Orthorhombic K2BaIrO5 from first principles

The starting structure is a calculated one from the Alexandria database (agm005177883).

How was it computed?
VASP relaxed the cell in r2SCAN, with PBE PAW potentials (O, K_sv, Ba_sv_GW, Ir), a 520 eV cutoff, Gaussian smearing of 0.1 eV. A copy was also relaxed with PBEsol (VASP) and the machine-learned potential MACE-MPA-0.

Computing times, on virtual CPUs of a shared Intel Xeon server
Method | k-points | One run
r2SCAN (VASP) | 9×9×9 | not given
r2SCAN (GPAW) | 9×9×9 | 32 min on 8 CPUs
PBEsol (VASP) | 9×9×9 | not given
LAK (VASP) | 9×9×9 | not given
MACE-MPA-0 | n/a | under 1 s on 1 CPU
One run is the wall time to compute the 9-atom cell from scratch, at fixed geometry with those k-points, plus any analysis of its bands, orbitals and charges, which differs between methods.

A machine-learned potential finds that this structure, once disturbed, distorts and gains at least 6 meV per atom. The density of states is a broadened average over interpolated bands, and can be 20% or more from the value at the Fermi level itself.

Where are the atoms?
The crystal is orthorhombic, Immm (No. 71), with a = 3.846 Å, b = 5.909 Å, c = 12.579 Å. Its sites are O 2c (0, 0, 1/2), 8l (0, 0.264, 0.1080); K 4i (0, 0, 0.2814); Ba 2b (1/2, 0, 0); Ir 2d (0, 1/2, 0).

What is known of its stability?
At 0 K, MACE-MPA-0 finds it unstable, with imaginary vibration in a supercell of 36 atoms (down to 124i cm⁻¹).

What does the calculation predict?
Property | r2SCAN | PBEsol | MACE-MPA-0
Formation energy (eV/atom) | −1.666 | −1.585 | −1.645
Volume per atom (Å³) | 15.88 | 15.56 | 16.77
Bulk modulus (GPa) | n/a | n/a | 59
Density of states at E_F (states/eV per atom) | 0.68 | 0.70 | n/a

It has no band gap in r2SCAN, and the states at the Fermi level are mainly Ir d and O p. The hybrid HSE06 in the program VASP has no result, as it failed a test of convergence.